Computed properties of NaLiTi2S4 (P21/m)

This crystal was built from NaRhS2 (P-3m1) by replacing Rh by Ti, then making a 2 + 2 superlattice of Na and Li (10-10) planes (on the ordered crystal's own axes).

Our DFT code relaxed the cell in r2SCAN, with our DFT code's soft PAW datasets, plane waves to 500 eV, Gaussian smearing of 0.1 eV. A copy was also relaxed with the hybrid HSE06 (our DFT code), PBEsol (our DFT code) and the machine-learned potential SevenNet-l3i5.

Computing times, on virtual CPUs of a shared AMD EPYC server
Method | k-points | One run
r2SCAN (our DFT code) | 9×5×3 | 75 s on 1 CPU
r2SCAN (VASP) | 9×5×3 | not given
PBEsol (our DFT code) | 9×5×3 | 60 s on 1 CPU
mBEEF (VASP) | 9×5×3 | not given
r2SCAN+rVV10 (our DFT code) | 9×5×3 | 51 s on 1 CPU
HSE06 (our DFT code) | 9×5×3 | 80 s on 6 CPUs
HISS (our DFT code) | 9×5×3 | 2.2 min on 6 CPUs
SevenNet-l3i5 | n/a | under 1 s on 1 CPU
One run is the wall time to compute the 16-atom cell from scratch, at fixed geometry with those k-points, plus any analysis of its bands, orbitals and charges, which differs between methods.

The formation energy's elemental references include the S8 molecule. HSE06 tends to make a metal's bands too wide and its moments too large, so a GGA is often nearer to measurement. The density of states is a broadened average over interpolated bands, and can be 20% or more from the value at the Fermi level itself.

data_NaLiTi2S4
_symmetry_space_group_name_H-M 'P21/m'
_symmetry_Int_Tables_number 11
_cell_length_a 6.509
_cell_length_b 3.479
_cell_length_c 12.059
_cell_angle_alpha 90
_cell_angle_beta 90.2
_cell_angle_gamma 90
loop_
_atom_site_label
_atom_site_fract_x
_atom_site_fract_y
_atom_site_fract_z
Li1 0.9995 0.25 0.1215
Na1 0.0021 0.25 0.6245
S1 0.2649 0.75 0.0412
S2 0.7065 0.25 0.4583
S3 0.2765 0.25 0.7978
S4 0.2773 0.25 0.2846
Ti1 0.4986 0.25 0.1146
Ti2 0.4997 0.25 0.6378

Property | Method and value
Formation energy (eV/atom) | r2SCAN gives −1.609, HSE06 gives −1.507, PBEsol gives −1.464, SevenNet-l3i5 gives −1.392
Volume per atom (Å³) | r2SCAN gives 17.07, HSE06 gives 16.82, PBEsol gives 16.50, SevenNet-l3i5 gives 17.31
Bulk modulus (GPa) | SevenNet-l3i5 gives 59
Density of states within 0.4 eV of E_F (states/eV per atom) | r2SCAN gives 0.49, HSE06 gives 0.28, PBEsol gives 0.45

It has no band gap in r2SCAN, and the states at the Fermi level are mainly Ti d. It has none in HSE06 or HISS either.

At 0 K, PBEsol finds no imaginary vibration at the zone centre.